Relaxed structures: Cu2Si

Films of Cu2Si with (10-10) faces were cut to different thicknesses. Each has the bulk's composition, and bare surfaces. The in-plane lattice was held at the bulk's, and all atoms relaxed.

The (10-10) surface of Cu2Si (P-62m), 4.0 Å film, relaxed in r2SCAN:
6
Lattice="6.8999 0 0 0 2.6262 0 0 0 15.3981" pbc="T T F"
Cu 5.872 1.313 6.576
Si 3.444 1.313 6.7
Cu 1.274 0 6.904
Cu 4.724 0 8.494
Si 6.894 1.313 8.698
Cu 2.422 1.313 8.822

The (10-10) surface of Cu2Si (P-62m), 4.0 Å film, relaxed in PBEsol:
6
Lattice="6.8818 0 0 0 2.6185 0 0 0 15.3981" pbc="T T F"
Cu 5.861 1.309 6.581
Si 3.436 1.309 6.695
Cu 1.266 0 6.899
Cu 4.707 0 8.499
Si 6.877 1.309 8.703
Cu 2.42 1.309 8.817

The (10-10) surface of Cu2Si (P-62m), 9.9 Å film, relaxed in r2SCAN:
15
Lattice="6.8999 0 0 0 2.6262 0 0 0 21.3579" pbc="T T F"
Si 3.405 1.313 6.572
Cu 5.811 1.313 6.598
Cu 1.289 0 6.98
Cu 4.701 0 8.513
Si 0.007 1.313 8.655
Cu 2.464 1.313 8.894
Cu 0.942 0 10.679
Si 3.478 0 10.679
Cu 5.559 1.313 10.679
Cu 2.464 1.313 12.464
Si 0.007 1.313 12.703
Cu 4.701 0 12.845
Cu 1.289 0 14.378
Si 3.405 1.313 14.785
Cu 5.811 1.313 14.76

The (10-10) surface of Cu2Si (P-62m), 9.9 Å film, relaxed in PBEsol:
15
Lattice="6.8818 0 0 0 2.6185 0 0 0 21.3579" pbc="T T F"
Si 3.397 1.309 6.584
Cu 5.801 1.309 6.603
Cu 1.274 0 6.972
Cu 4.689 0 8.519
Si 0.008 1.309 8.662
Cu 2.454 1.309 8.89
Cu 0.947 0 10.679
Si 3.468 0 10.679
Cu 5.548 1.309 10.679
Cu 2.454 1.309 12.468
Si 0.008 1.309 12.696
Cu 4.689 0 12.839
Cu 1.274 0 14.386
Si 3.397 1.309 14.774
Cu 5.801 1.309 14.755

The (10-10) surface of Cu2Si (P-62m), 15.9 Å film, relaxed in r2SCAN:
24
Lattice="6.8999 0 0 0 2.6262 0 0 0 27.3177" pbc="T T F"
Si 3.399 1.313 6.581
Cu 5.803 1.313 6.576
Cu 1.282 0 6.961
Cu 4.696 0 8.506
Si 6.896 1.313 8.634
Cu 2.452 1.313 8.898
Cu 0.92 0 10.658
Si 3.466 0 10.688
Cu 5.535 1.313 10.664
Cu 2.437 1.313 12.461
Si 0.017 1.313 12.652
Cu 4.736 0 12.881
Cu 1.286 0 14.437
Si 3.467 1.313 14.666
Cu 5.887 1.313 14.856
Si 0.016 0 16.63
Cu 4.37 0 16.659
Cu 2.085 1.313 16.654
Cu 5.902 1.313 18.42
Si 3.446 1.313 18.683
Cu 1.246 0 18.812
Cu 4.732 0 20.356
Cu 2.353 1.313 20.742
Si 6.849 1.313 20.737

The (10-10) surface of Cu2Si (P-62m), 15.9 Å film, relaxed in PBEsol:
24
Lattice="6.8818 0 0 0 2.6185 0 0 0 27.3177" pbc="T T F"
Si 3.392 1.309 6.597
Cu 5.795 1.309 6.585
Cu 1.266 0 6.959
Cu 4.683 0 8.514
Si 6.879 1.309 8.647
Cu 2.443 1.309 8.897
Cu 0.927 0 10.666
Si 3.456 0 10.691
Cu 5.526 1.309 10.666
Cu 2.428 1.309 12.469
Si 0.017 1.309 12.654
Cu 4.72 0 12.871
Cu 1.279 0 14.446
Si 3.458 1.309 14.664
Cu 5.868 1.309 14.849
Si 0.015 0 16.626
Cu 4.368 0 16.652
Cu 2.085 1.309 16.651
Cu 5.883 1.309 18.42
Si 3.438 1.309 18.671
Cu 1.242 0 18.804
Cu 4.707 0 20.359
Cu 2.354 1.309 20.733
Si 6.833 1.309 20.72

The (10-10) surface of Cu2Si (P-62m), 21.9 Å film, relaxed in r2SCAN:
33
Lattice="6.8999 0 0 0 2.6262 0 0 0 33.2775" pbc="T T F"
Si 3.394 1.313 6.565
Cu 5.795 1.313 6.565
Cu 1.28 0 6.953
Cu 4.692 0 8.494
Si 6.892 1.313 8.622
Cu 2.448 1.313 8.885
Cu 0.917 0 10.648
Si 3.463 0 10.671
Cu 5.53 1.313 10.656
Cu 2.433 1.313 12.447
Si 0.012 1.313 12.643
Cu 4.735 0 12.871
Cu 1.283 0 14.425
Si 3.462 1.313 14.646
Cu 5.885 1.313 14.855
Si 0.011 0 16.639
Cu 4.355 0 16.639
Cu 2.069 1.313 16.639
Cu 5.885 1.313 18.423
Si 3.462 1.313 18.631
Cu 1.283 0 18.852
Cu 4.735 0 20.406
Si 0.012 1.313 20.635
Cu 2.433 1.313 20.83
Cu 0.917 0 22.629
Si 3.463 0 22.606
Cu 5.53 1.313 22.622
Cu 2.448 1.313 24.392
Si 6.892 1.313 24.655
Cu 4.692 0 24.784
Cu 1.28 0 26.325
Si 3.394 1.313 26.712
Cu 5.795 1.313 26.712

The (10-10) surface of Cu2Si (P-62m), 21.9 Å film, relaxed in PBEsol:
33
Lattice="6.8818 0 0 0 2.6185 0 0 0 33.2775" pbc="T T F"
Si 3.388 1.309 6.591
Cu 5.789 1.309 6.583
Cu 1.263 0 6.96
Cu 4.679 0 8.511
Si 6.873 1.309 8.645
Cu 2.438 1.309 8.894
Cu 0.923 0 10.664
Si 3.453 0 10.682
Cu 5.52 1.309 10.668
Cu 2.423 1.309 12.46
Si 0.012 1.309 12.653
Cu 4.718 0 12.871
Cu 1.276 0 14.438
Si 3.454 1.309 14.65
Cu 5.867 1.309 14.854
Si 0.012 0 16.639
Cu 4.355 0 16.639
Cu 2.071 1.309 16.639
Cu 5.867 1.309 18.423
Si 3.454 1.309 18.627
Cu 1.276 0 18.839
Cu 4.718 0 20.407
Si 0.012 1.309 20.625
Cu 2.423 1.309 20.817
Cu 0.923 0 22.613
Si 3.453 0 22.595
Cu 5.52 1.309 22.61
Cu 2.438 1.309 24.384
Si 6.873 1.309 24.632
Cu 4.679 0 24.767
Cu 1.263 0 26.318
Si 3.388 1.309 26.686
Cu 5.789 1.309 26.695
